Trigonal KRhTe2 from first principles

The starting structure is a calculated one from the Alexandria database (agm005115308).

Our DFT code relaxed the cell in PBEsol, with our DFT code's soft PAW datasets, plane waves to 420 eV, Gaussian smearing of 0.02 eV. That geometry also served for the hybrid HSE06 (VASP). A copy was also relaxed with the machine-learned potential SevenNet-l3i5 and r2SCAN (our DFT code).

Computing times, on virtual CPUs of a shared AMD EPYC server
Method | k-points | One run
PBEsol (our DFT code) | 8×8×8 | 33 s on 1 CPU
r2SCAN (our DFT code) | 8×8×8 | 33 s on 1 CPU
MVS (VASP) | 8×8×8 | not given
HSE06 (VASP) | 4×4×4 | not given
SevenNet-l3i5 | n/a | under 1 s on 1 CPU
One run is the wall time to compute the 4-atom cell from scratch, at fixed geometry with those k-points, plus any analysis of its bands, orbitals and charges, which differs between methods. Semilocal runs correct the energies, forces and stresses of HSE06 (VASP) for a coarse k-mesh, and a single run's time leaves them out.

Spin-orbit coupling is left out of the properties listed below, though the crystal holds Te. The HSE06 k-mesh is coarse, which can put its gap about 0.1 eV off.

Property | Method and value
Band gap (eV) | PBEsol gives 0.39, HSE06 gives 0.95, r2SCAN gives 0.71
Formation energy (eV/atom) | PBEsol gives −0.615, SevenNet-l3i5 gives −0.633, r2SCAN gives −0.737
Volume per atom (Å³) | PBEsol gives 27.48, SevenNet-l3i5 gives 28.90, r2SCAN gives 28.28
Bulk modulus (GPa) | PBEsol gives 45, SevenNet-l3i5 gives 40, r2SCAN gives 46
Harmonic-mean electron mass (m_e) | PBEsol gives 0.220, HSE06 gives 0.250, r2SCAN gives 0.263
Harmonic-mean hole mass (m_e) | PBEsol gives 0.57, HSE06 gives 0.54
Shear modulus (GPa) | PBEsol gives 23, SevenNet-l3i5 gives 16, r2SCAN gives 24
Debye temperature from elasticity (K) | PBEsol gives 216, SevenNet-l3i5 gives 181, r2SCAN gives 223
Highest TO phonon at Γ (cm⁻¹) | PBEsol gives 203, SevenNet-l3i5 gives 146, r2SCAN gives 195

In PBEsol the gap is indirect; the valence edge is mainly Te p.

At 0 K, PBEsol finds no imaginary vibration at the zone centre.

The crystal is trigonal (R3m). Its primitive cell in extended XYZ format, in Å:
4
Lattice="2.0388 3.5314 0 -2.0388 3.5314 0 0 -2.3543 7.6327" pbc="T T T"
K 0 0 0.003
Rh 0 4.709 3.794
Te 0 2.354 2.535
Te 0 0 5.06